Tetragonal TiTa2NbC4 from first principles

The starting structure is that of TaC (Fm-3m), with 1/4 of the Ta replaced by Nb and 1/4 of the Ta replaced by Ti in one ordered arrangement.

How was it computed?
Our DFT code relaxed the cell in r2SCAN, with our DFT code's soft PAW datasets, plane waves to 500 eV, Gaussian smearing of 0.1 eV. A copy was also relaxed with PBEsol (our DFT code).

Computing times, on virtual CPUs of a shared AMD EPYC server
Method | k-points | One run
r2SCAN (our DFT code) | 13×13×5 | 39 s on 1 CPU
r2SCAN (GPAW) | 13×13×5 | not given
PBEsol (our DFT code) | 13×13×5 | 23 s on 1 CPU
r2SCAN+rVV10 (VASP) | 13×13×5 | not given
mBEEF (VASP) | 13×13×5 | not given
HSE06 (our DFT code) | 11×11×4 | 40 s on 4 CPUs
HSEsol (our DFT code) | 11×11×4 | 39 s on 4 CPUs
PBEsol+DMFT (w2dynamics) | 16×16×6 | not given
One run is the wall time to compute the 8-atom cell from scratch, at fixed geometry with those k-points, plus any analysis of its bands, orbitals and charges, which differs between methods. DMFT's k-points and times are for primitive cells, which can have fewer atoms, and one run covers its bands and all the iterations of its loop.

The formation energy's elemental references include diamond-cubic C. The resistivity is only the part that phonons cause in a perfect, ordered crystal, by the Boltzmann equation with harmonic phonons and no thermal expansion. In tests, half of 74 compounds measured 1.1 to 2 times r2SCAN's value, or 1.2 to 2.1 times PBEsol's, in part from their defects. A quarter measured more, carbides often several times as much, and a few about a third less than was computed. Spin-orbit coupling is left out, and can matter with Ta: in tests with Ta, W, Re, Ir and Pt, leaving it out put the resistivity 4 to 36% low. The mean over directions is the inverse of the mean conductivity, and is near a polycrystal's value.

What does the calculation predict?
Formation energy (eV/atom): r2SCAN gives −0.841, PBEsol gives −0.765
Volume per atom (Å³): r2SCAN gives 10.93, PBEsol gives 10.73
Resistivity from phonons at 300 K (mean over directions), in μΩ cm: PBEsol gives 17.2
Bulk modulus (GPa): PBEsol gives 321

It has no band gap in r2SCAN. It has none in HSE06 or HSEsol either. Dynamical mean-field theory (PBEsol+DMFT in w2dynamics; U = 3 eV and J = 0.48 eV on Nb d; U = 3.7 eV and J = 0.57 eV on Ti d) describes the paramagnet at 600 K. Such results depend on U and J. The paramagnet is a Fermi liquid. It has a mass enhancement of 1.0 and no large unscreened d moment.

What is known of its stability?
At 0 K, PBEsol finds no imaginary vibration in a supercell of 256 atoms.

Where are the atoms?
The crystal is tetragonal, P4/mmm (No. 123), with a = 3.142 Å, c = 8.854 Å. Its sites are C 2g (0, 0, 0.254), 1d (1/2, 1/2, 1/2), 1c (1/2, 1/2, 0); Ti 1b (0, 0, 1/2); Nb 1a (0, 0, 0); Ta 2h (1/2, 1/2, 0.255).